Crystal record: In4Au3As7 (R3m)

In4Au3As7 was built from In4Al3Sb7 (R3m; itself made from InSb by substitution) by replacing Sb by As, then replacing Al by Au.

Our DFT code relaxed the cell in r2SCAN, with our DFT code's soft PAW datasets, plane waves to 500 eV, Gaussian smearing of 0.1 eV. A copy was also relaxed with PBEsol (our DFT code) and the machine-learned potential PET-OMat-S.

Computing times, on virtual CPUs of a shared Intel Xeon server
Method | k-points | One run
r2SCAN (our DFT code) | 9×9×9 | 4.4 min on 6 CPUs
r2SCAN (VASP) | 9×9×9 | not given
PBEsol (our DFT code) | 9×9×9 | 3.7 min on 4 CPUs
r2SCAN+D4 (our DFT code) | 9×9×9 | 2.9 min on 4 CPUs
TASK (VASP) | 9×9×9 | not given
HSE06 (our DFT code) | 5×5×5 | 2.2 min on 12 CPUs
PET-OMat-S | n/a | under 1 s on 1 CPU
One run is the wall time to compute the 14-atom cell from scratch, at fixed geometry with those k-points, plus any analysis of its bands, orbitals and charges, which differs between methods.

The density of states is a broadened average over interpolated bands, and can be 20% or more from the value at the Fermi level itself.

The crystal is trigonal (R3m). Its primitive cell in extended XYZ format, in Å:
14
Lattice="-4.2512 0 0 2.1256 -3.6816 0 2.1256 1.2272 23.6545" pbc="T T T"
Au 0 -2.454 13.506
Au -2.126 -1.227 6.819
Au 0 -2.454 3.642
In 0 0 0.204
In 0 0 20.286
In 2.126 -1.227 16.715
In 0 0 10.021
As 0 -2.454 21.211
As 0 0 17.648
As 2.126 -1.227 14.053
As 0 -2.454 10.945
As 0 0 7.36
As -2.126 -1.227 4.299
As 0 -2.454 1.131

Property | Method and value
Formation energy (eV/atom) | r2SCAN gives −0.068, PBEsol gives 0.046, PET-OMat-S gives −0.016
Volume per atom (Å³) | r2SCAN gives 26.44, PBEsol gives 26.06, PET-OMat-S gives 27.48
Bulk modulus (GPa) | PET-OMat-S gives 56
Density of states within 0.4 eV of E_F (states/eV per atom) | r2SCAN gives 0.42, PBEsol gives 0.43

It has no band gap in r2SCAN.

At 0 K, PET-OMat-S finds no imaginary vibration in a supercell of 56 atoms.